Relaxed structures: GeO2

Films of GeO2 with (001) faces were cut to different thicknesses. Each has the bulk's composition, and bare surfaces. The in-plane lattice was held at the bulk's, and all atoms relaxed.

The (001) surface of GeO2 (Pa-3), 4.8 Å film, relaxed in PBE (Quantum ESPRESSO):
12
Lattice="4.7664 0 0 0 4.7664 0 0 0 16.8773" pbc="T T F"
O 3.97 1.512 6.484
O 3.18 3.895 6.484
Ge 4.501 0.039 7.364
Ge 2.649 2.422 7.364
O 1.575 0.832 7.825
O 0.809 3.216 7.825
O 3.958 0.832 9.053
O 3.192 3.216 9.053
Ge 2.117 0.039 9.514
Ge 0.266 2.422 9.514
O 1.586 1.512 10.394
O 0.797 3.895 10.394

The (001) surface of GeO2 (Pa-3), 7.1 Å film, relaxed in PBE (Quantum ESPRESSO):
18
Lattice="4.7664 0 0 0 4.7664 0 0 0 19.2601" pbc="T T F"
O 4.062 1.114 6.37
O 3.088 3.497 6.37
Ge 2.73 2.028 7.3
Ge 4.419 4.411 7.3
O 1.692 0.648 7.913
O 0.691 3.032 7.913
O 3.992 0.735 8.928
O 3.158 3.119 8.928
Ge 2.383 0 9.63
Ge 0 2.383 9.63
O 1.609 1.648 10.332
O 0.775 4.031 10.332
O 4.075 1.735 11.347
O 3.075 4.118 11.347
Ge 0.347 0.355 11.96
Ge 2.036 2.739 11.96
O 1.679 1.269 12.89
O 0.705 3.652 12.89

The (001) surface of GeO2 (Pa-3), 9.5 Å film, relaxed in PBE (Quantum ESPRESSO):
24
Lattice="4.7664 0 0 0 4.7664 0 0 0 21.643" pbc="T T F"
O 4.102 0.732 6.224
O 3.047 3.115 6.224
Ge 2.911 1.681 7.193
Ge 4.239 4.064 7.193
O 1.627 0.744 7.905
O 0.756 3.127 7.905
O 3.84 1.411 8.854
O 3.31 3.794 8.854
Ge 2.337 0.449 9.636
Ge 0.046 2.832 9.636
O 1.674 2.133 10.322
O 0.71 4.516 10.322
O 4.057 2.133 11.321
O 3.093 4.516 11.321
Ge 4.72 0.449 12.007
Ge 2.429 2.832 12.007
O 1.456 1.411 12.789
O 0.927 3.794 12.789
O 4.01 0.744 13.738
O 3.14 3.127 13.738
Ge 0.527 1.681 14.45
Ge 1.856 4.064 14.45
O 1.719 0.732 15.419
O 0.664 3.115 15.419
